Relaxed structures: C

In pure C, one C atom in 32 was replaced by B or P. All runs used one cell of 32 atoms, in which the atoms and the lattice relaxed.

B substituting for C in C (Fd-3m), 1 in 32, relaxed in r2SCAN (GPAW):
{"group": "I-43m", "cell": {"a": 7.138}, "sites": [["B", "2a", 0, 0, 0], ["C", "6b", 0, 0, 0.5], ["C", "8c", 0.1284, 0.1284, 0.8716], ["C", "24g", 0.0009, 0.2506, 0.7494], ["C", "24g", 0.1242, 0.1242, 0.3749]]}

P substituting for C in C (Fd-3m), 1 in 32, spin-polarized, relaxed in r2SCAN (GPAW):
{"group": "I-43m", "cell": {"a": 7.226}, "sites": [["C", "6b", 0, 0, 0.5], ["C", "8c", 0.1371, 0.1371, 0.8629], ["C", "24g", 0.0013, 0.2535, 0.7465], ["C", "24g", 0.123, 0.123, 0.376], ["P", "2a", 0, 0, 0]]}
